Relaxed structures: In2Al2As3Sb

A uniaxial stress strained In2Al2As3Sb along [1-100]. Positive strain is tensile. Indices refer to the conventional cell of the ordered crystal (R3m). The atoms and the rest of the lattice relaxed, so that the only stress is the imposed one.

In2Al2As3Sb (R3m), relaxed in r2SCAN (our DFT code):
{"group": "R3m", "cell": {"a": 4.239, "c": 41.823}, "sites": [["Al", "3a", 0, 0, 0.1842], ["Al", "3a", 0, 0, 0.4411], ["As", "3a", 0, 0, 0.2427], ["As", "3a", 0, 0, 0.5001], ["As", "3a", 0, 0, 0.7572], ["In", "3a", 0, 0, 0.6941], ["In", "3a", 0, 0, 0.9318], ["Sb", "3a", 0, 0, 0.9989]]}

In2Al2As3Sb (R3m), relaxed in PBEsol (our DFT code):
{"group": "R3m", "cell": {"a": 4.229, "c": 41.675}, "sites": [["Al", "3a", 0, 0, 0.1841], ["Al", "3a", 0, 0, 0.4409], ["As", "3a", 0, 0, 0.2429], ["As", "3a", 0, 0, 0.5001], ["As", "3a", 0, 0, 0.7572], ["In", "3a", 0, 0, 0.6942], ["In", "3a", 0, 0, 0.9317], ["Sb", "3a", 0, 0, 0.9988]]}

In2Al2As3Sb (R3m), relaxed in SG4 (VASP):
{"group": "R3m", "cell": {"a": 4.222, "c": 41.636}, "sites": [["Al", "3a", 0, 0, 0.1839], ["Al", "3a", 0, 0, 0.441], ["As", "3a", 0, 0, 0.2427], ["As", "3a", 0, 0, 0.5002], ["As", "3a", 0, 0, 0.7575], ["In", "3a", 0, 0, 0.6944], ["In", "3a", 0, 0, 0.9316], ["Sb", "3a", 0, 0, 0.9987]]}

In2Al2As3Sb (R3m), relaxed in HISS (our DFT code):
{"group": "R3m", "cell": {"a": 4.216, "c": 41.563}, "sites": [["Al", "3a", 0, 0, 0.5591], ["Al", "3a", 0, 0, 0.8157], ["As", "3a", 0, 0, 0.2431], ["As", "3a", 0, 0, 0.4999], ["As", "3a", 0, 0, 0.7569], ["In", "3a", 0, 0, 0.0681], ["In", "3a", 0, 0, 0.3061], ["Sb", "3a", 0, 0, 0.0011]]}

In2Al2As3Sb (R3m), relaxed in rev-vdW-DF2 (CP2K):
{"group": "R3m", "cell": {"a": 4.286, "c": 42.352}, "sites": [["Al", "3a", 0, 0, 0.184], ["Al", "3a", 0, 0, 0.4411], ["As", "3a", 0, 0, 0.2424], ["As", "3a", 0, 0, 0.5], ["As", "3a", 0, 0, 0.7576], ["In", "3a", 0, 0, 0.6945], ["In", "3a", 0, 0, 0.9316], ["Sb", "3a", 0, 0, 0.9988]]}

In2Al2As3Sb (R3m), +1% uniaxial strain along [1-100], relaxed in r2SCAN (our DFT code):
{"group": "Cm", "cell": {"a": 7.415, "b": 4.225, "c": 14.125, "beta": 99.85}, "sites": [["Al", "2a", 0.1843, 0, 0.5525], ["Al", "2a", 0.4409, 0, 0.3231], ["As", "2a", 0.2425, 0, 0.7284], ["As", "2a", 0.2565, 0.5, 0.2717], ["As", "2a", 0.4997, 0, 0.5003], ["In", "2a", 0.1951, 0.5, 0.0821], ["In", "2a", 0.4325, 0.5, 0.795], ["Sb", "2a", 0.4985, 0.5, 0.9968]]}

In2Al2As3Sb (R3m), +1% uniaxial strain along [1-100], relaxed in PBEsol (our DFT code):
{"group": "Cm", "cell": {"a": 7.397, "b": 4.21, "c": 14.076, "beta": 99.83}, "sites": [["Al", "2a", 0.1842, 0, 0.552], ["Al", "2a", 0.4406, 0, 0.3226], ["As", "2a", 0.2425, 0, 0.7288], ["As", "2a", 0.2563, 0.5, 0.272], ["As", "2a", 0.4996, 0, 0.5005], ["In", "2a", 0.196, 0.5, 0.0826], ["In", "2a", 0.4324, 0.5, 0.7948], ["Sb", "2a", 0.4984, 0.5, 0.9966]]}

In2Al2As3Sb (R3m), +1% uniaxial strain along [1-100], relaxed in SG4 (VASP):
{"group": "Cm", "cell": {"a": 7.385, "b": 4.201, "c": 14.061, "beta": 99.81}, "sites": [["Al", "2a", 0.1841, 0, 0.5515], ["Al", "2a", 0.4405, 0, 0.3228], ["As", "2a", 0.2424, 0, 0.7282], ["As", "2a", 0.2562, 0.5, 0.2728], ["As", "2a", 0.4996, 0, 0.5007], ["In", "2a", 0.1965, 0.5, 0.0835], ["In", "2a", 0.4325, 0.5, 0.7943], ["Sb", "2a", 0.4982, 0.5, 0.9963]]}

In2Al2As3Sb (R3m), +1% uniaxial strain along [1-100], relaxed in HISS (our DFT code):
{"group": "Cm", "cell": {"a": 7.376, "b": 4.204, "c": 14.035, "beta": 99.86}, "sites": [["Al", "2a", 0.1844, 0, 0.553], ["Al", "2a", 0.4408, 0, 0.3226], ["As", "2a", 0.2428, 0, 0.7296], ["As", "2a", 0.2562, 0.5, 0.2706], ["As", "2a", 0.4996, 0, 0.5004], ["In", "2a", 0.1948, 0.5, 0.0812], ["In", "2a", 0.4326, 0.5, 0.7955], ["Sb", "2a", 0.4988, 0.5, 0.9971]]}

In2Al2As3Sb (R3m), +1% uniaxial strain along [1-100], relaxed in rev-vdW-DF2 (CP2K):
{"group": "Cm", "cell": {"a": 7.498, "b": 4.266, "c": 14.304, "beta": 99.79}, "sites": [["Al", "2a", 0.1838, 0, 0.5518], ["Al", "2a", 0.4407, 0, 0.3232], ["As", "2a", 0.2416, 0, 0.7275], ["As", "2a", 0.2567, 0.5, 0.273], ["As", "2a", 0.4993, 0, 0.5001], ["In", "2a", 0.1971, 0.5, 0.0834], ["In", "2a", 0.4318, 0.5, 0.7944], ["Sb", "2a", 0.499, 0.5, 0.9967]]}

In2Al2As3Sb (R3m), +2% uniaxial strain along [1-100], relaxed in r2SCAN (our DFT code):
{"group": "Cm", "cell": {"a": 7.489, "b": 4.212, "c": 14.095, "beta": 99.76}, "sites": [["Al", "2a", 0.1842, 0, 0.5524], ["Al", "2a", 0.4406, 0, 0.3229], ["As", "2a", 0.2423, 0, 0.7287], ["As", "2a", 0.2559, 0.5, 0.2718], ["As", "2a", 0.4992, 0, 0.5005], ["In", "2a", 0.196, 0.5, 0.0818], ["In", "2a", 0.4333, 0.5, 0.7948], ["Sb", "2a", 0.4984, 0.5, 0.997]]}

In2Al2As3Sb (R3m), +2% uniaxial strain along [1-100], relaxed in PBEsol (our DFT code):
{"group": "Cm", "cell": {"a": 7.471, "b": 4.195, "c": 14.043, "beta": 99.71}, "sites": [["Al", "2a", 0.1843, 0, 0.5518], ["Al", "2a", 0.4404, 0, 0.3224], ["As", "2a", 0.2423, 0, 0.729], ["As", "2a", 0.2555, 0.5, 0.2723], ["As", "2a", 0.4992, 0, 0.5007], ["In", "2a", 0.197, 0.5, 0.0826], ["In", "2a", 0.4332, 0.5, 0.7944], ["Sb", "2a", 0.4981, 0.5, 0.9968]]}

In2Al2As3Sb (R3m), +2% uniaxial strain along [1-100], relaxed in SG4 (VASP):
{"group": "Cm", "cell": {"a": 7.458, "b": 4.187, "c": 14.027, "beta": 99.7}, "sites": [["Al", "2a", 0.1843, 0, 0.5513], ["Al", "2a", 0.4403, 0, 0.3226], ["As", "2a", 0.2422, 0, 0.7284], ["As", "2a", 0.2554, 0.5, 0.273], ["As", "2a", 0.4992, 0, 0.5009], ["In", "2a", 0.1973, 0.5, 0.0832], ["In", "2a", 0.4333, 0.5, 0.794], ["Sb", "2a", 0.4979, 0.5, 0.9965]]}

In2Al2As3Sb (R3m), +2% uniaxial strain along [1-100], relaxed in HISS (our DFT code):
{"group": "Cm", "cell": {"a": 7.449, "b": 4.193, "c": 14.0, "beta": 99.79}, "sites": [["Al", "2a", 0.1844, 0, 0.5529], ["Al", "2a", 0.4405, 0, 0.3224], ["As", "2a", 0.2425, 0, 0.7298], ["As", "2a", 0.2557, 0.5, 0.2708], ["As", "2a", 0.4993, 0, 0.5006], ["In", "2a", 0.1956, 0.5, 0.0808], ["In", "2a", 0.4333, 0.5, 0.7954], ["Sb", "2a", 0.4987, 0.5, 0.9974]]}

In2Al2As3Sb (R3m), +2% uniaxial strain along [1-100], relaxed in rev-vdW-DF2 (CP2K):
{"group": "Cm", "cell": {"a": 7.573, "b": 4.254, "c": 14.271, "beta": 99.7}, "sites": [["Al", "2a", 0.1841, 0, 0.5517], ["Al", "2a", 0.4407, 0, 0.323], ["As", "2a", 0.2414, 0, 0.7278], ["As", "2a", 0.2562, 0.5, 0.2731], ["As", "2a", 0.4992, 0, 0.5003], ["In", "2a", 0.1975, 0.5, 0.083], ["In", "2a", 0.4325, 0.5, 0.7942], ["Sb", "2a", 0.4984, 0.5, 0.9969]]}

In2Al2As3Sb (R3m), +3% uniaxial strain along [1-100], relaxed in r2SCAN (our DFT code):
{"group": "Cm", "cell": {"a": 7.562, "b": 4.199, "c": 14.07, "beta": 99.68}, "sites": [["Al", "2a", 0.1842, 0, 0.5523], ["Al", "2a", 0.4404, 0, 0.3228], ["As", "2a", 0.242, 0, 0.7289], ["As", "2a", 0.2554, 0.5, 0.272], ["As", "2a", 0.4989, 0, 0.5007], ["In", "2a", 0.1972, 0.5, 0.0817], ["In", "2a", 0.4339, 0.5, 0.7944], ["Sb", "2a", 0.4981, 0.5, 0.9972]]}

In2Al2As3Sb (R3m), +3% uniaxial strain along [1-100], relaxed in PBEsol (our DFT code):
{"group": "Cm", "cell": {"a": 7.544, "b": 4.183, "c": 14.008, "beta": 99.62}, "sites": [["Al", "2a", 0.1844, 0, 0.5517], ["Al", "2a", 0.4401, 0, 0.3223], ["As", "2a", 0.242, 0, 0.7292], ["As", "2a", 0.2549, 0.5, 0.2725], ["As", "2a", 0.4989, 0, 0.5009], ["In", "2a", 0.1979, 0.5, 0.0823], ["In", "2a", 0.4339, 0.5, 0.7941], ["Sb", "2a", 0.4979, 0.5, 0.997]]}

In2Al2As3Sb (R3m), +3% uniaxial strain along [1-100], relaxed in SG4 (VASP):
{"group": "Cm", "cell": {"a": 7.532, "b": 4.175, "c": 13.991, "beta": 99.61}, "sites": [["Al", "2a", 0.1843, 0, 0.5512], ["Al", "2a", 0.4399, 0, 0.3225], ["As", "2a", 0.2419, 0, 0.7287], ["As", "2a", 0.2546, 0.5, 0.2732], ["As", "2a", 0.4988, 0, 0.5011], ["In", "2a", 0.1985, 0.5, 0.0829], ["In", "2a", 0.434, 0.5, 0.7937], ["Sb", "2a", 0.4981, 0.5, 0.9968]]}

In2Al2As3Sb (R3m), +3% uniaxial strain along [1-100], relaxed in HISS (our DFT code):
{"group": "Cm", "cell": {"a": 7.522, "b": 4.183, "c": 13.964, "beta": 99.73}, "sites": [["Al", "2a", 0.1844, 0, 0.5528], ["Al", "2a", 0.4403, 0, 0.3222], ["As", "2a", 0.2424, 0, 0.7301], ["As", "2a", 0.2552, 0.5, 0.2708], ["As", "2a", 0.499, 0, 0.5007], ["In", "2a", 0.1961, 0.5, 0.0802], ["In", "2a", 0.434, 0.5, 0.7953], ["Sb", "2a", 0.4986, 0.5, 0.9977]]}

In2Al2As3Sb (R3m), +3% uniaxial strain along [1-100], relaxed in rev-vdW-DF2 (CP2K):
{"group": "Cm", "cell": {"a": 7.647, "b": 4.242, "c": 14.238, "beta": 99.62}, "sites": [["Al", "2a", 0.1842, 0, 0.5517], ["Al", "2a", 0.4405, 0, 0.3228], ["As", "2a", 0.2412, 0, 0.7281], ["As", "2a", 0.2557, 0.5, 0.2732], ["As", "2a", 0.4991, 0, 0.5005], ["In", "2a", 0.198, 0.5, 0.0826], ["In", "2a", 0.4332, 0.5, 0.794], ["Sb", "2a", 0.498, 0.5, 0.9972]]}

In2Al2As3Sb (R3m), +3% uniaxial strain along [1-100], other dimensions held, relaxed in r2SCAN (our DFT code):
{"group": "Cm", "cell": {"a": 7.562, "b": 4.239, "c": 14.167, "beta": 100.25}, "sites": [["Al", "2a", 0.1845, 0, 0.5525], ["Al", "2a", 0.44, 0, 0.3229], ["As", "2a", 0.243, 0, 0.729], ["As", "2a", 0.255, 0.5, 0.2717], ["As", "2a", 0.4992, 0, 0.5006], ["In", "2a", 0.1962, 0.5, 0.0814], ["In", "2a", 0.4347, 0.5, 0.7945], ["Sb", "2a", 0.4974, 0.5, 0.9973]]}

In2Al2As3Sb (R3m), +3% uniaxial strain along [1-100], other dimensions held, relaxed in PBEsol (our DFT code):
{"group": "Cm", "cell": {"a": 7.544, "b": 4.229, "c": 14.118, "beta": 100.26}, "sites": [["Al", "2a", 0.1846, 0, 0.552], ["Al", "2a", 0.4398, 0, 0.3224], ["As", "2a", 0.2432, 0, 0.7294], ["As", "2a", 0.2547, 0.5, 0.2721], ["As", "2a", 0.4993, 0, 0.5008], ["In", "2a", 0.1968, 0.5, 0.082], ["In", "2a", 0.4347, 0.5, 0.7942], ["Sb", "2a", 0.497, 0.5, 0.9972]]}

In2Al2As3Sb (R3m), +3% uniaxial strain along [1-100], other dimensions held, relaxed in SG4 (VASP):
{"group": "Cm", "cell": {"a": 7.531, "b": 4.222, "c": 14.104, "beta": 100.25}, "sites": [["Al", "2a", 0.1846, 0, 0.5515], ["Al", "2a", 0.4396, 0, 0.3226], ["As", "2a", 0.2431, 0, 0.7288], ["As", "2a", 0.2544, 0.5, 0.2728], ["As", "2a", 0.4992, 0, 0.501], ["In", "2a", 0.1973, 0.5, 0.0826], ["In", "2a", 0.4348, 0.5, 0.7938], ["Sb", "2a", 0.4971, 0.5, 0.997]]}

In2Al2As3Sb (R3m), +3% uniaxial strain along [1-100], other dimensions held, relaxed in HISS (our DFT code):
{"group": "Cm", "cell": {"a": 7.522, "b": 4.217, "c": 14.079, "beta": 100.26}, "sites": [["Al", "2a", 0.1846, 0, 0.5532], ["Al", "2a", 0.4399, 0, 0.3223], ["As", "2a", 0.2433, 0, 0.7302], ["As", "2a", 0.2548, 0.5, 0.2704], ["As", "2a", 0.4991, 0, 0.5006], ["In", "2a", 0.1954, 0.5, 0.08], ["In", "2a", 0.4349, 0.5, 0.7955], ["Sb", "2a", 0.4979, 0.5, 0.9978]]}

In2Al2As3Sb (R3m), +3% uniaxial strain along [1-100], other dimensions held, relaxed in rev-vdW-DF2 (CP2K):
{"group": "Cm", "cell": {"a": 7.647, "b": 4.286, "c": 14.346, "beta": 100.23}, "sites": [["Al", "2a", 0.1845, 0, 0.5519], ["Al", "2a", 0.4401, 0, 0.3229], ["As", "2a", 0.2421, 0, 0.7282], ["As", "2a", 0.2553, 0.5, 0.2729], ["As", "2a", 0.4994, 0, 0.5004], ["In", "2a", 0.1973, 0.5, 0.0824], ["In", "2a", 0.4338, 0.5, 0.794], ["Sb", "2a", 0.4975, 0.5, 0.9973]]}
